Computed properties of Gd3RbNa2S6 (C2/m)

Gd3RbNa2S6 was derived from GdTlS2 (R-3m) by replacing 33.3% of the Tl by Rb in an ordered pattern, then replacing Tl by Na.

Our DFT code relaxed the cell in PBEsol, with our DFT code's soft PAW datasets, plane waves to 420 eV, Gaussian smearing of 0.02 eV. A copy was also relaxed with the hybrid HSE06 (our DFT code).

Computing times, on virtual CPUs of a shared AMD EPYC server
Method | k-points | One run
PBEsol (our DFT code) | 4×4×3 | 78 s on 1 CPU
r2SCAN (our DFT code) | 4×4×3 | 44 s on 2 CPUs
B1WC (VASP) | 2×2×2 | not given
HSE06 (our DFT code) | 3×3×2 | 84 s on 2 CPUs
One run is the wall time to compute the 12-atom cell from scratch, at fixed geometry with those k-points, plus any analysis of its bands, orbitals and charges, which differs between methods. Semilocal runs correct the energies, forces and stresses of HSE06 (our DFT code) for a coarse k-mesh, and a single run's time leaves them out.

The formation energy's elemental references include the S8 molecule. PBEsol: Without U the 4f levels lie too near the Fermi level. HSE06: An open 4f shell can settle in one of several states, which need not be the lowest. The HSE06 k-mesh is coarse, which can put its gap about 0.05 eV off. Bulk Gd3RbNa2S6 was computed with parallel spins. At its relaxed geometry under PBEsol, the lower of two antiparallel starts ends within 15 meV per magnetic atom, so the true order is left open. A review of the runs doubts the band gap from HSE06 (our DFT code), as the k-points may have missed a band edge, or a crossing of bands.

The crystal is monoclinic (C2/m). Its primitive cell in POSCAR format:
Gd3RbNa2S6
1.0
0.0008 6.9674 0.0001
6.0344 -3.483 0.0001
-2.0117 -1.1615 -6.9874
S Gd Rb Na
6 3 1 2
Direct
0.7541 0.7541 0.2871
0.0957 0.4375 0.2871
0.4375 0.0957 0.2871
0.5625 0.9043 0.7129
0.9043 0.5625 0.7129
0.2459 0.2459 0.7129
0.166 0.834 0.5
0.5 0.5 0.5
0.834 0.166 0.5
0 0 0
0.3326 0.6674 0
0.6674 0.3326 0

At 0 K, PBEsol finds no imaginary vibration at the zone centre.

Property | PBEsol | HSE06
Band gap (eV) | 1.77 | 3.19
Formation energy (eV/atom) | −1.860 | −1.981
Spin moment per atom (μB) | 1.75 | 1.75
Volume per atom (Å³) | 24.48 | 25.39

In PBEsol the valence edge is mainly S p; the conduction edge is mainly Gd f.